Relaxed structures: Co2NiIr2Al5

In Co2NiIr2Al5, every Ir atom was replaced by Cu or Pd. Each began in the structure of Co2NiIr2Al5, and the atoms and the lattice relaxed within its symmetry.

Co2Cu2NiAl5 (P-1), relaxed in PBEsol:
{"group": "P-1", "cell": {"a": 6.428, "b": 6.452, "c": 6.467, "alpha": 89.75, "beta": 66.21, "gamma": 78.19}, "sites": [["Al", "1a", 0, 0, 0], ["Al", "1e", 0.5, 0.5, 0], ["Al", "2i", 0.002, 0.6073, 0.1976], ["Al", "2i", 0.0031, 0.8084, 0.5983], ["Al", "2i", 0.4943, 0.8997, 0.798], ["Al", "2i", 0.4966, 0.7032, 0.4004], ["Co", "2i", 0.2465, 0.6485, 0.8038], ["Co", "2i", 0.2542, 0.8502, 0.1922], ["Cu", "2i", 0.2494, 0.2505, 0.0025], ["Cu", "2i", 0.2507, 0.455, 0.411], ["Ni", "2i", 0.252, 0.0462, 0.5897]]}

Co2NiPd2Al5 (P-1), relaxed in PBEsol:
{"group": "P-1", "cell": {"a": 6.504, "b": 6.581, "c": 6.59, "alpha": 89.63, "beta": 65.91, "gamma": 77.96}, "sites": [["Al", "1a", 0, 0, 0], ["Al", "1e", 0.5, 0.5, 0], ["Al", "2i", 0.0025, 0.6139, 0.1931], ["Al", "2i", 0.0062, 0.8157, 0.5948], ["Al", "2i", 0.491, 0.9024, 0.7943], ["Al", "2i", 0.4937, 0.7089, 0.4008], ["Co", "2i", 0.2487, 0.6503, 0.8018], ["Co", "2i", 0.2527, 0.8503, 0.19], ["Ni", "2i", 0.2495, 0.0462, 0.5921], ["Pd", "2i", 0.2496, 0.4538, 0.4107], ["Pd", "2i", 0.2497, 0.2519, 0.0089]]}
